Crystal record: IrCo3Ni2 (P3m1)

The starting structure is that of Co (P6_3/mmc), with 1/3 of the Co replaced by Ni and 1/6 of the Co replaced by Ir in one ordered arrangement.

Method
Structure relaxed by PBEsol in our DFT code. Also run on that structure: the hybrid HSE06 (our DFT code) and r2SCAN (VASP). Relaxed separately: the machine-learned potential PET-OMat-S.

Computing times, on virtual CPUs of a shared AMD EPYC server
Method | k-points | One run
PBEsol (our DFT code) | 18×18×3 | 94 s on 1 CPU
r2SCAN (VASP) | 18×18×3 | not given
mTASK (VASP) | 18×18×3 | not given
HSE06 (our DFT code) | 17×17×3 | 73 s on 16 CPUs
HISS (our DFT code) | 17×17×3 | 97 s on 16 CPUs
PET-OMat-S | n/a | under 1 s on 1 CPU
PBEsol+DMFT (w2dynamics) | 16×16×4 | not given
One run is the wall time to compute the 6-atom cell from scratch, at fixed geometry with those k-points, plus any analysis of its bands, orbitals and charges, which differs between methods. DMFT's k-points and times are for primitive cells, which can have fewer atoms, and one run covers its bands and all the iterations of its loop.

HSE06 tends to make a metal's bands too wide and its moments too large, so a GGA is often nearer to measurement. The density of states is a broadened average over interpolated bands, and can be 20% or more from the value at the Fermi level itself. Bulk IrCo3Ni2 was computed with parallel spins. At its relaxed geometry under PBEsol, one antiparallel start ends within 15 meV per magnetic atom, so the true order is left open. A review of the runs doubts the spin moment per atom from HSE06 (our DFT code) and HISS (our DFT code), as the run may have ended in a false, metastable or unconverged electronic or spin state.

Structure
Trigonal, P3m1 (No. 156), with a = 2.553 Å, c = 12.021 Å
Co 1a (0, 0, 0.4068), 1a (0, 0, 0.7613), 1b (1/3, 2/3, 0.9203)
Ni 1a (0, 0, 0.0819), 1b (1/3, 2/3, 0.2465)
Ir 1b (1/3, 2/3, 0.5832)

Stability
At 0 K, PBEsol finds no imaginary vibration at the zone centre. In PBEsol it is unstable against its elements.

Properties
Property | Method and value
Formation energy (eV/atom) | PBEsol gives 0.070, PET-OMat-S gives 0.049
Spin moment per atom (μB) | PBEsol gives 1.11, HSE06 gives 1.39, r2SCAN gives 1.26
Volume per atom (Å³) | PBEsol gives 11.31, PET-OMat-S gives 11.71
Bulk modulus (GPa) | PBEsol gives 248, PET-OMat-S gives 196
Density of states at E_F (states/eV per atom) | PBEsol gives 1.22, HSE06 gives 0.35, r2SCAN gives 0.84
Shear modulus (GPa) | PBEsol gives 119, PET-OMat-S gives 101
Debye temperature from elasticity (K) | PBEsol gives 468, PET-OMat-S gives 432

It has no band gap in PBEsol, and the states at the Fermi level are mainly Co d and Ni d. It has none in HSE06 or HISS either. Dynamical mean-field theory (PBEsol+DMFT in w2dynamics; U = 7.3 eV and J = 0.88 eV on Co d; U = 8.5 eV and J = 0.93 eV on Ni d) describes the paramagnet at 600 K. Such results depend on U and J. The paramagnet is a Fermi liquid. It has a mass enhancement of 2.1 and unscreened d moments of up to 0.9 μB.